Relaxed structures: AlNbCN

One point defect at a time was put into AlNbCN: N-on-Al antisite (next to 4 C); Nb vacancy (next to 4 C); Nb interstitial. The perfect cell has 36 atoms. Its lattice was held, and the atoms relaxed.

A neutral N-on-Al antisite (next to 4 C) in AlNbCN (P3m1), 36-atom cell, relaxed in r2SCAN:
{"group": "P31m", "cell": {"a": 6.011, "c": 13.991}, "sites": [["Al", "1a", 0, 0, 0.4952], ["Al", "2b", "1/3", "2/3", 0.1366], ["Al", "2b", "1/3", "2/3", 0.4592], ["Al", "3c", 0, 0.3878, 0.2777], ["C", "1a", 0, 0, 0.3566], ["C", "1a", 0, 0, 0.9596], ["C", "2b", "1/3", "2/3", 0.3167], ["C", "2b", "1/3", "2/3", 0.9698], ["C", "3c", 0, 0.3555, 0.1366], ["N", "1a", 0, 0, 0.2722], ["N", "1a", 0, 0, 0.6378], ["N", "2b", "1/3", "2/3", 0.6473], ["N", "3c", 0, 0.3347, 0.8135], ["N", "3c", 0, 0.3389, 0.4958], ["Nb", "1a", 0, 0, 0.8008], ["Nb", "2b", "1/3", "2/3", 0.8086], ["Nb", "3c", 0, 0.3272, 0.9974], ["Nb", "3c", 0, 0.3369, 0.6496]]}

A neutral N-on-Al antisite (next to 4 C) in AlNbCN (P3m1), 36-atom cell, relaxed in PBEsol:
{"group": "P31m", "cell": {"a": 6.007, "c": 13.833}, "sites": [["Al", "1a", 0, 0, 0.4943], ["Al", "2b", "1/3", "2/3", 0.1352], ["Al", "2b", "1/3", "2/3", 0.4611], ["Al", "3c", 0, 0.386, 0.2791], ["C", "1a", 0, 0, 0.3539], ["C", "1a", 0, 0, 0.96], ["C", "2b", "1/3", "2/3", 0.3175], ["C", "2b", "1/3", "2/3", 0.9701], ["C", "3c", 0, 0.3521, 0.1364], ["N", "1a", 0, 0, 0.2676], ["N", "1a", 0, 0, 0.6394], ["N", "2b", "1/3", "2/3", 0.6467], ["N", "3c", 0, 0.3342, 0.8146], ["N", "3c", 0, 0.3375, 0.4957], ["Nb", "1a", 0, 0, 0.8021], ["Nb", "2b", "1/3", "2/3", 0.8088], ["Nb", "3c", 0, 0.3274, 0.9952], ["Nb", "3c", 0, 0.3367, 0.6502]]}

A neutral Nb vacancy (next to 4 C) in AlNbCN (P3m1), 36-atom cell, relaxed in r2SCAN:
{"group": "P31m", "cell": {"a": 6.011, "c": 13.991}, "sites": [["Al", "1a", 0, 0, 0.3002], ["Al", "2b", "1/3", "2/3", 0.2949], ["Al", "3c", 0, 0.6611, 0.4539], ["Al", "3c", 0, 0.6796, 0.1613], ["C", "1a", 0, 0, 0.1509], ["C", "2b", "1/3", "2/3", 0.145], ["C", "3c", 0, 0.664, 0.3165], ["C", "3c", 0, 0.6642, 0.9695], ["N", "1a", 0, 0, 0.4944], ["N", "1a", 0, 0, 0.8077], ["N", "2b", "1/3", "2/3", 0.4955], ["N", "2b", "1/3", "2/3", 0.811], ["N", "3c", 0, 0.6663, 0.65], ["Nb", "1a", 0, 0, 0.638], ["Nb", "2b", "1/3", "2/3", 0.0027], ["Nb", "2b", "1/3", "2/3", 0.642], ["Nb", "3c", 0, 0.6687, 0.8275]]}

A neutral Nb vacancy (next to 4 C) in AlNbCN (P3m1), 36-atom cell, relaxed in PBEsol:
{"group": "P31m", "cell": {"a": 6.007, "c": 13.833}, "sites": [["Al", "1a", 0, 0, 0.3049], ["Al", "2b", "1/3", "2/3", 0.2912], ["Al", "3c", 0, 0.6529, 0.4558], ["Al", "3c", 0, 0.6754, 0.1525], ["C", "1a", 0, 0, 0.143], ["C", "2b", "1/3", "2/3", 0.1413], ["C", "3c", 0, 0.6655, 0.3146], ["C", "3c", 0, 0.6765, 0.9736], ["N", "1a", 0, 0, 0.4949], ["N", "1a", 0, 0, 0.8109], ["N", "2b", "1/3", "2/3", 0.4982], ["N", "2b", "1/3", "2/3", 0.82], ["N", "3c", 0, 0.667, 0.653], ["Nb", "1a", 0, 0, 0.6384], ["Nb", "2b", "1/3", "2/3", 0.6508], ["Nb", "2b", "1/3", "2/3", 0.9952], ["Nb", "3c", 0, 0.67, 0.8252]]}

A neutral Nb interstitial in AlNbCN (P3m1), 36-atom cell, relaxed in r2SCAN:
37
Lattice="0 -6.011 0 5.2057 -3.0055 0 0 0 13.9908" pbc="T T T"
Nb 0.913 -5.992 0.34
Nb 1.762 -2.6 0.932
C 0.179 -3.874 1.731
C 3.43 -3.764 1.805
C 1.713 -6.878 2.194
Al 3.737 -7.836 2.586
Al 4.978 -4.834 2.601
Al 1.833 -4.827 2.656
C 3.532 -7.871 4.544
Al 1.751 -6.888 4.498
C 5.173 -4.876 4.544
C 1.754 -4.842 4.583
Al 0.03 -3.855 4.779
Al 3.473 -3.842 4.78
Al 3.462 -7.856 6.581
Al 1.742 -4.903 6.596
Al 0.014 -1.85 6.569
N 1.733 -6.888 6.722
N 0.003 -3.854 6.774
N 3.484 -3.869 6.781
N 3.442 -7.912 8.761
N 1.698 -4.887 8.753
N 5.195 -4.888 8.819
Nb 1.713 -6.905 8.912
Nb 5.161 -6.901 8.998
Nb 3.445 -3.906 9.008
Nb 1.637 -4.994 10.978
N 1.763 -6.96 11.11
Nb 3.431 -1.983 11.052
Nb 0.003 -1.838 11.132
N 5.149 -6.882 11.205
N 3.36 -4.004 11.319
Nb 4.996 -6.738 13.293
C 3.19 -1.919 13.324
Nb 3.373 -4.362 13.438
C 0.289 -1.717 13.433
C 2.896 -6.54 13.578

A neutral Nb interstitial in AlNbCN (P3m1), 36-atom cell, relaxed in PBEsol:
37
Lattice="0 -6.007 0 5.2022 -3.0035 0 0 0 13.8328" pbc="T T T"
Nb 0.864 -5.968 0.351
Nb 1.752 -2.568 0.88
C 0.19 -3.88 1.671
C 3.449 -3.749 1.733
C 1.729 -6.867 2.153
Al 3.745 -7.831 2.52
Al 4.966 -4.851 2.533
Al 1.859 -4.809 2.589
Al 1.758 -6.884 4.426
C 3.535 -7.866 4.482
C 5.179 -4.873 4.48
C 1.761 -4.839 4.517
Al 0.039 -3.853 4.702
Al 3.479 -3.838 4.707
Al 3.463 -7.853 6.519
Al 1.745 -4.905 6.53
Al 0.018 -1.853 6.511
N 1.737 -6.883 6.654
N 0.011 -3.858 6.708
N 3.48 -3.872 6.713
N 3.44 -7.918 8.688
N 1.693 -4.895 8.7
N 5.184 -4.888 8.732
Nb 1.714 -6.912 8.831
Nb 5.159 -6.897 8.905
Nb 3.436 -3.91 8.912
Nb 3.427 -7.974 10.943
Nb 1.65 -5.003 10.909
N 1.745 -6.961 11.028
Nb 5.193 -4.854 10.995
N 5.162 -6.894 11.087
N 3.361 -3.981 11.194
Nb 4.961 -6.722 13.148
C 3.18 -1.912 13.183
Nb 3.372 -4.363 13.3
C 0.278 -1.712 13.284
C 2.86 -6.528 13.447
